Relaxed structures: Al5AsSb4

Films of Al5AsSb4 with (11-20) faces were cut to different thicknesses. Each has the bulk's composition, and bare surfaces. Indices refer to the conventional cell of the ordered crystal (R3m). On the cubic axes of the simpler crystal in which As and Sb aren't told apart, (11-20) is of the type {110}. The in-plane lattice was held at the bulk's, and all atoms relaxed.

The (11-20) surface of Al5AsSb4 (R3m), 4.3 Å film, relaxed in PBEsol (VASP):
20
Lattice="17.7127 0.0025 0 -1.0429 7.3672 0 0 0 15.1487" pbc="T T F"
Sb 16.461 1.173 6.171
Sb 9.238 2.877 6.168
Sb 1.9 4.204 6.151
Sb 5.034 7.249 6.158
As 12.327 5.694 6.507
Al 14.173 0.481 7.338
Al 6.965 2.108 7.327
Al -0.368 3.413 7.302
Al 2.778 6.434 7.32
Al 10.151 5.056 7.388
Al 10.673 1.372 7.761
Al 3.3 2.751 7.828
Al 13.651 4.165 7.811
Al 6.443 5.791 7.821
Al -0.89 7.097 7.847
As 12.849 2.01 8.642
Sb 2.422 0.52 8.997
Sb 5.556 3.566 8.991
Sb 15.939 4.857 8.978
Sb 8.717 6.561 8.98

The (11-20) surface of Al5AsSb4 (R3m), 6.4 Å film, relaxed in PBEsol (VASP):
30
Lattice="17.7127 0.0025 0 -1.0429 7.3672 0 0 0 17.2973" pbc="T T F"
Sb 16.555 1.028 6.19
Sb 9.54 2.562 6.207
Sb 2.095 3.992 6.186
Sb 5.247 6.987 6.19
As 12.513 5.559 6.465
Al 7.03 2.057 6.941
Al -0.403 3.461 6.93
Al 2.752 6.451 6.937
Al 10.202 5.008 6.986
Al 14.1 0.516 7.073
Al 17.385 0.233 8.649
Sb 2.368 0.555 8.649
Al 10.395 1.741 8.649
As 12.885 2.02 8.649
Al 2.902 3.202 8.649
Sb 5.595 3.526 8.649
Al 13.237 4.575 8.649
Sb 15.91 4.935 8.649
Al 6.054 6.186 8.649
Sb 8.739 6.486 8.649
Al 14.1 0.516 10.224
Al 10.202 5.008 10.311
Al 7.03 2.057 10.356
Al -0.403 3.461 10.368
Al 2.752 6.451 10.361
As 12.513 5.559 10.833
Sb 16.555 1.028 11.107
Sb 9.54 2.562 11.09
Sb 2.095 3.992 11.111
Sb 5.247 6.987 11.107

The (11-20) surface of Al5AsSb4 (R3m), 8.6 Å film, relaxed in PBEsol (VASP):
40
Lattice="17.7127 0.0025 0 -1.0429 7.3672 0 0 0 19.446" pbc="T T F"
Sb 16.538 1.031 6.139
Sb 9.529 2.595 6.133
Sb 2.055 3.998 6.115
Sb 5.287 6.978 6.122
As 12.523 5.561 6.561
Al 7.089 1.991 7.035
Al -0.37 3.391 7.045
Al 2.851 6.369 7.021
Al 10.238 4.951 7.131
Al 14.181 0.479 7.257
Al 17.533 0.117 8.452
Al 10.439 1.668 8.479
Al 2.971 3.093 8.463
Al 6.148 6.079 8.494
Al 13.299 4.5 8.646
Sb 2.474 0.47 8.707
As 12.902 1.975 8.733
Sb 5.628 3.456 8.697
Sb 15.963 4.87 8.753
Sb 8.798 6.441 8.754
Sb 16.484 1.187 10.693
Sb 9.319 2.758 10.692
Sb 1.953 4.153 10.739
As 12.38 5.658 10.713
Sb 5.107 7.14 10.749
Al 13.821 0.816 10.8
Al 6.669 2.395 10.952
Al 17.012 3.8 10.994
Al 9.918 5.352 10.967
Al 2.45 6.777 10.983
Al 13.66 4.162 12.189
Al 10.759 1.268 12.315
Al 3.372 2.686 12.425
Al 6.568 5.675 12.411
Al -0.892 7.074 12.401
As 13.045 1.878 12.885
Sb 2.576 0.315 13.331
Sb 5.808 3.295 13.324
Sb 16.016 4.715 13.307
Sb 9.007 6.279 13.313
